Relaxed structures: NpAsS

Biaxial strain was applied to NpAsS in the (001) plane. Positive strain is tensile. Indices refer to the conventional cell of the ordered crystal (P4/nmm). The atoms and the rest of the lattice relaxed, so that the only stress is the imposed one.

NpAsS (P4/nmm), spin-polarized, relaxed in r2SCAN (our DFT code):
{"group": "P4/nmm", "origin": 2, "cell": {"a": 3.899, "c": 8.486}, "sites": [["As", "2a", 0.25, 0.75, 0], ["Np", "2c", 0.25, 0.25, 0.7138], ["S", "2c", 0.25, 0.25, 0.3694]]}

NpAsS (P4/nmm), +0.5% biaxial strain in the (001) plane, spin-polarized, relaxed in PBEsol (VASP):
{"group": "P4/nmm", "origin": 2, "cell": {"a": 3.816, "c": 7.918}, "sites": [["As", "2a", 0.25, 0.75, 0], ["Np", "2c", 0.25, 0.25, 0.7055], ["S", "2c", 0.25, 0.25, 0.3606]]}

NpAsS (P4/nmm), +0.5% biaxial strain in the (001) plane, spin-polarized, relaxed in r2SCAN (our DFT code):
{"group": "P4/nmm", "origin": 2, "cell": {"a": 3.919, "c": 8.46}, "sites": [["As", "2a", 0.25, 0.75, 0], ["Np", "2c", 0.25, 0.25, 0.7133], ["S", "2c", 0.25, 0.25, 0.369]]}

NpAsS (P4/nmm), +1% biaxial strain in the (001) plane, spin-polarized, relaxed in PBEsol (VASP):
{"group": "P4/nmm", "origin": 2, "cell": {"a": 3.835, "c": 7.903}, "sites": [["As", "2a", 0.25, 0.75, 0], ["Np", "2c", 0.25, 0.25, 0.7055], ["S", "2c", 0.25, 0.25, 0.3603]]}

NpAsS (P4/nmm), +1% biaxial strain in the (001) plane, spin-polarized, relaxed in r2SCAN (our DFT code):
{"group": "P4/nmm", "origin": 2, "cell": {"a": 3.938, "c": 8.436}, "sites": [["As", "2a", 0.25, 0.75, 0], ["Np", "2c", 0.25, 0.25, 0.7129], ["S", "2c", 0.25, 0.25, 0.3687]]}

NpAsS (P4/nmm), +1.5% biaxial strain in the (001) plane, spin-polarized, relaxed in PBEsol (VASP):
{"group": "P4/nmm", "origin": 2, "cell": {"a": 3.854, "c": 7.888}, "sites": [["As", "2a", 0.25, 0.75, 0], ["Np", "2c", 0.25, 0.25, 0.7054], ["S", "2c", 0.25, 0.25, 0.36]]}

NpAsS (P4/nmm), +1.5% biaxial strain in the (001) plane, spin-polarized, relaxed in r2SCAN (our DFT code):
{"group": "P4/nmm", "origin": 2, "cell": {"a": 3.958, "c": 8.413}, "sites": [["As", "2a", 0.25, 0.75, 0], ["Np", "2c", 0.25, 0.25, 0.7125], ["S", "2c", 0.25, 0.25, 0.3684]]}

NpAsS (P4/nmm), +1.5% biaxial strain in the (001) plane, other dimensions held, spin-polarized, relaxed in PBEsol (VASP):
{"group": "P4/nmm", "origin": 2, "cell": {"a": 3.854, "c": 7.933}, "sites": [["As", "2a", 0.25, 0.75, 0], ["Np", "2c", 0.25, 0.25, 0.7056], ["S", "2c", 0.25, 0.25, 0.3606]]}

NpAsS (P4/nmm), +1.5% biaxial strain in the (001) plane, other dimensions held, spin-polarized, relaxed in r2SCAN (our DFT code):
{"group": "P4/nmm", "origin": 2, "cell": {"a": 3.958, "c": 8.485}, "sites": [["As", "2a", 0.25, 0.75, 0], ["Np", "2c", 0.25, 0.25, 0.7129], ["S", "2c", 0.25, 0.25, 0.3688]]}
